Relaxed structures: NbS2

Sheets with different numbers of (0001) layers were taken from layered NbS2, stacked as in the bulk. Each sheet stands free in vacuum, and its atoms and in-plane lattice relaxed.

A sheet of NbS2 (R3m), 1 layer, relaxed in r2SCAN+D3(BJ) (VASP):
3
Lattice="3.3371 0 0 -1.6685 2.89 0 0 0 16.1354" pbc="T T F"
S 0 1.927 6.515
Nb 0 0 8.066
S 0 1.927 9.618

A sheet of NbS2 (R3m), 2 layers, relaxed in r2SCAN+D3(BJ) (VASP):
6
Lattice="3.3334 0 0 -1.6667 2.8868 0 0 0 22.1541" pbc="T T F"
S 0 1.925 6.482
Nb 0 0 8.036
S 0 1.925 9.586
S 0 0 12.566
Nb 1.667 0.962 14.113
S 0 0 15.67

A sheet of NbS2 (R3m), 4 layers, relaxed in r2SCAN+D3(BJ) (VASP):
12
Lattice="3.3317 0 0 -1.6658 2.8853 0 0 0 34.1916" pbc="T T F"
S 0 1.924 6.446
Nb 0 0 8.001
S 0 1.924 9.551
S 0 0 12.518
Nb 1.666 0.962 14.067
S 0 0 15.62
S 1.666 0.962 18.575
Nb 0 1.924 20.122
S 1.666 0.962 21.677
S 0 1.924 24.634
Nb 0 0 26.181
S 0 1.924 27.739

A sheet of NbS2 (R3m), 4 layers, relaxed in rev-vdW-DF2 (Quantum ESPRESSO):
12
Lattice="3.3266 0 0 -1.6633 2.881 0 0 0 34.1916" pbc="T T F"
S 0 1.921 6.443
Nb 0 0 8.013
S 0 1.921 9.578
S 0 0 12.5
Nb 1.663 0.96 14.065
S 0 0 15.636
S 1.663 0.96 18.555
Nb 0 1.921 20.119
S 1.663 0.96 21.691
S 0 1.921 24.611
Nb 0 0 26.173
S 0 1.921 27.748
